Monoclinic SrIn2I4 from first principles

The starting structure is a calculated one from the Alexandria database (agm005852705).

HSE06: hybrid DFT (our DFT code), gave the structure
r2SCAN: meta-GGA DFT (our DFT code), relaxed for itself
SevenNet-0: machine-learned potential, relaxed for itself
r2SCAN-L: meta-GGA DFT (VASP), at the HSE06 geometry

Computing times, on virtual CPUs of a shared AMD EPYC server
Method | k-points | One run
HSE06 (our DFT code) | 5×5×5 | 81 s on 6 CPUs
HSE06 (VASP) | 3×3×3 | not given
r2SCAN (our DFT code) | 5×5×5 | 1.8 min on 1 CPU
r2SCAN-L (VASP) | 5×5×5 | not given
r2SCAN+D4 (our DFT code) | 5×5×5 | 51 s on 1 CPU
SevenNet-0 | n/a | under 1 s on 1 CPU
One run is the wall time to compute the 7-atom cell from scratch, at fixed geometry with those k-points, plus any analysis of its bands, orbitals and charges, which differs between methods. Semilocal runs correct the energies, forces and stresses of HSE06 (VASP) for a coarse k-mesh, and a single run's time leaves them out.

Spin-orbit coupling is left out of the properties listed below, though the crystal holds I. The formation energy's elemental references include the I2 molecule. r2SCAN-L is an orbital-free form of r2SCAN, which takes the density's Laplacian in place of the kinetic energy density. r2SCAN-L typically makes a semiconductor's gap 0.8 eV too narrow.

The crystal is monoclinic (C2/m). Its primitive cell in fractional coordinates:
a, b, c = 4.801, 8.345, 8.982 Å; α, β, γ = 74.09°, 105.5°, 106.72°
Sr 0 0 0
In 0.397 0.5026 0.2914
In 0.603 0.4974 0.7086
I 0.0615 0.7667 0.3562
I 0.9385 0.2333 0.6438
I 0.334 0.7431 0.925
I 0.666 0.2569 0.075

Sr has 6 I at 3.24 to 3.31 Å.

Property | Method and value
Band gap (eV) | HSE06 gives 3.14, r2SCAN gives 2.66, r2SCAN-L gives 2.72
Formation energy (eV/atom) | HSE06 gives −1.168, r2SCAN gives −1.261, SevenNet-0 gives −1.131
Volume per atom (Å³) | HSE06 gives 46.35, r2SCAN gives 44.38, SevenNet-0 gives 45.92
Bulk modulus (GPa) | SevenNet-0 gives 7
Harmonic-mean electron mass (m_e) | r2SCAN gives 0.499, r2SCAN-L gives 0.787
Harmonic-mean hole mass (m_e) | r2SCAN gives 1.18
Shear modulus (GPa) | SevenNet-0 gives 3

In HSE06 the gap is indirect; the valence edge is mainly I p and In s; the conduction edge is mainly In p. PBEsol in our DFT code disagrees on the volume per atom, giving 41.08 Å³.

At 0 K, PBEsol in our DFT code finds no imaginary vibration at the zone centre.